Relaxed structures: Cr3Se4

In Cr3Se4, one Cr atom in 12 (site 1 of 2) was replaced by Ti or V. All runs used one cell of 28 atoms, in which the atoms and the lattice relaxed.

Cr3Se4 (P-1), spin-polarized, relaxed in r2SCAN:
{"group": "P-1", "cell": {"a": 3.664, "b": 6.342, "c": 6.933, "alpha": 117.1, "beta": 102.16, "gamma": 91.52}, "sites": [["Cr", "1e", 0.5, 0.5, 0], ["Cr", "2i", 0.2395, 0.2258, 0.4881], ["Se", "2i", 0.1475, 0.4716, 0.2717], ["Se", "2i", 0.3707, 0.046, 0.7502]]}

Ti substituting for Cr (site 1 of 2) in Cr3Se4 (P-1), 1 in 12, spin-polarized, relaxed in r2SCAN:
{"group": "P-1", "cell": {"a": 6.993, "b": 8.853, "c": 9.594, "alpha": 75.77, "beta": 83.09, "gamma": 75.07}, "sites": [["Cr", "1f", 0.5, 0, 0.5], ["Cr", "2i", 0.077, 0.9337, 0.1972], ["Cr", "2i", 0.1741, 0.816, 0.5526], ["Cr", "2i", 0.2494, 0.2532, 0.7509], ["Cr", "2i", 0.3265, 0.6878, 0.9449], ["Cr", "2i", 0.4212, 0.5656, 0.305], ["Se", "2i", 0.0426, 0.1913, 0.9895], ["Se", "2i", 0.07, 0.6793, 0.3828], ["Se", "2i", 0.1774, 0.0712, 0.3654], ["Se", "2i", 0.214, 0.5632, 0.7586], ["Se", "2i", 0.2899, 0.9411, 0.7381], ["Se", "2i", 0.3228, 0.4288, 0.133], ["Se", "2i", 0.4288, 0.8209, 0.1173], ["Se", "2i", 0.4578, 0.309, 0.5119], ["Ti", "1c", 0, 0.5, 0]]}

Ti substituting for Cr (site 1 of 2) in Cr3Se4 (P-1), 1 in 12, spin-polarized, relaxed in PBEsol:
{"group": "P-1", "cell": {"a": 6.83, "b": 8.359, "c": 9.263, "alpha": 77.18, "beta": 82.58, "gamma": 76.43}, "sites": [["Cr", "1f", 0.5, 0, 0.5], ["Cr", "2i", 0.0807, 0.9275, 0.2071], ["Cr", "2i", 0.1726, 0.8201, 0.5395], ["Cr", "2i", 0.2476, 0.2532, 0.7525], ["Cr", "2i", 0.326, 0.6813, 0.9584], ["Cr", "2i", 0.4205, 0.5708, 0.2951], ["Se", "2i", 0.0442, 0.1873, 0.9919], ["Se", "2i", 0.0658, 0.6627, 0.3832], ["Se", "2i", 0.1814, 0.0863, 0.3656], ["Se", "2i", 0.2104, 0.5626, 0.7542], ["Se", "2i", 0.2886, 0.9413, 0.7419], ["Se", "2i", 0.322, 0.4124, 0.1347], ["Se", "2i", 0.4348, 0.8352, 0.1169], ["Se", "2i", 0.4558, 0.3084, 0.5103], ["Ti", "1c", 0, 0.5, 0]]}

V substituting for Cr (site 1 of 2) in Cr3Se4 (P-1), 1 in 12, spin-polarized, relaxed in r2SCAN:
{"group": "P-1", "cell": {"a": 6.979, "b": 8.825, "c": 9.583, "alpha": 75.82, "beta": 83.0, "gamma": 75.23}, "sites": [["Cr", "1f", 0.5, 0, 0.5], ["Cr", "2i", 0.0778, 0.9332, 0.197], ["Cr", "2i", 0.1731, 0.8153, 0.5528], ["Cr", "2i", 0.2511, 0.2524, 0.7506], ["Cr", "2i", 0.3269, 0.6827, 0.9461], ["Cr", "2i", 0.4222, 0.5643, 0.3039], ["Se", "2i", 0.0434, 0.1921, 0.9891], ["Se", "2i", 0.07, 0.6794, 0.3818], ["Se", "2i", 0.1786, 0.0717, 0.3648], ["Se", "2i", 0.2111, 0.5616, 0.7586], ["Se", "2i", 0.2895, 0.9402, 0.7383], ["Se", "2i", 0.3234, 0.4269, 0.1337], ["Se", "2i", 0.4284, 0.8207, 0.1162], ["Se", "2i", 0.459, 0.3102, 0.5121], ["V", "1c", 0, 0.5, 0]]}

V substituting for Cr (site 1 of 2) in Cr3Se4 (P-1), 1 in 12, spin-polarized, relaxed in PBEsol:
{"group": "P-1", "cell": {"a": 6.828, "b": 8.336, "c": 9.255, "alpha": 77.05, "beta": 82.66, "gamma": 76.37}, "sites": [["Cr", "1f", 0.5, 0, 0.5], ["Cr", "2i", 0.0791, 0.9291, 0.2074], ["Cr", "2i", 0.1724, 0.82, 0.541], ["Cr", "2i", 0.2479, 0.2537, 0.753], ["Cr", "2i", 0.3281, 0.6795, 0.9564], ["Cr", "2i", 0.4213, 0.5689, 0.2933], ["Se", "2i", 0.0419, 0.1897, 0.9923], ["Se", "2i", 0.0673, 0.6629, 0.3829], ["Se", "2i", 0.1817, 0.087, 0.3657], ["Se", "2i", 0.2088, 0.5621, 0.7563], ["Se", "2i", 0.2907, 0.9418, 0.7416], ["Se", "2i", 0.3192, 0.4125, 0.1334], ["Se", "2i", 0.4328, 0.8352, 0.1159], ["Se", "2i", 0.4568, 0.309, 0.51], ["V", "1c", 0, 0.5, 0]]}
